Relaxed structures: Mg2GeSiO6

In Mg2GeSiO6, one Mg atom in 8 (site 2 of 2) was replaced by Ga, Au or Bi. All runs used one cell of 40 atoms, in which the atoms and the lattice relaxed.

Ga substituting for Mg (site 2 of 2) in Mg2GeSiO6 (R3), 1 in 8, spin-polarized, relaxed in PBEsol (VASP):
{"group": "R3", "cell": {"a": 9.756, "c": 13.794}, "sites": [["Ga", "3a", 0, 0, 0.63], ["Ge", "3a", 0, 0, 0.8451], ["Ge", "9b", 0.003, 0.5022, 0.8434], ["Mg", "3a", 0, 0, 0.3601], ["Mg", "9b", 0.0006, 0.5006, 0.6405], ["Mg", "9b", 0.0014, 0.5006, 0.3614], ["O", "9b", 0.001, 0.3124, 0.4232], ["O", "9b", 0.0079, 0.1506, 0.2404], ["O", "9b", 0.0127, 0.6924, 0.5763], ["O", "9b", 0.0134, 0.1945, 0.5737], ["O", "9b", 0.0213, 0.8547, 0.09], ["O", "9b", 0.1465, 0.6672, 0.0914], ["O", "9b", 0.1688, 0.1515, 0.7627], ["O", "9b", 0.1762, 0.4844, 0.576], ["Si", "3a", 0, 0, 0.1564], ["Si", "9b", 0.1664, 0.8321, 0.4904]]}

Au substituting for Mg (site 2 of 2) in Mg2GeSiO6 (R3), 1 in 8, spin-polarized, relaxed in PBEsol (VASP):
{"group": "R3", "cell": {"a": 9.78, "c": 13.846}, "sites": [["Au", "3a", 0, 0, 0.6349], ["Ge", "3a", 0, 0, 0.8474], ["Ge", "9b", 0.0038, 0.5032, 0.8427], ["Mg", "3a", 0, 0, 0.3608], ["Mg", "9b", 0.0012, 0.5007, 0.3605], ["Mg", "9b", 0.1662, 0.3334, 0.9731], ["O", "9b", 0.001, 0.3131, 0.4217], ["O", "9b", 0.0081, 0.15, 0.2396], ["O", "9b", 0.0131, 0.693, 0.5761], ["O", "9b", 0.0133, 0.2063, 0.5733], ["O", "9b", 0.0212, 0.8546, 0.0898], ["O", "9b", 0.1469, 0.6667, 0.0923], ["O", "9b", 0.169, 0.1534, 0.7646], ["O", "9b", 0.1773, 0.4867, 0.5761], ["Si", "3a", 0, 0, 0.1565], ["Si", "9b", 0.1662, 0.3342, 0.4904]]}

Bi substituting for Mg (site 2 of 2) in Mg2GeSiO6 (R3), 1 in 8, relaxed in PBEsol (VASP):
{"group": "R3", "cell": {"a": 9.915, "c": 13.882}, "sites": [["Bi", "3a", 0, 0, 0.6316], ["Ge", "3a", 0, 0, 0.8511], ["Ge", "9b", 0.0062, 0.5037, 0.8426], ["Mg", "3a", 0, 0, 0.3602], ["Mg", "9b", 0.1673, 0.3348, 0.9717], ["Mg", "9b", 0.1711, 0.344, 0.6965], ["O", "9b", 0.0013, 0.816, 0.4273], ["O", "9b", 0.0024, 0.3132, 0.4213], ["O", "9b", 0.0049, 0.1469, 0.2389], ["O", "9b", 0.0139, 0.6516, 0.2438], ["O", "9b", 0.0155, 0.2148, 0.5746], ["O", "9b", 0.0244, 0.8591, 0.0888], ["O", "9b", 0.1712, 0.1566, 0.7629], ["O", "9b", 0.1773, 0.4872, 0.5753], ["Si", "3a", 0, 0, 0.157], ["Si", "9b", 0.1673, 0.3359, 0.4896]]}
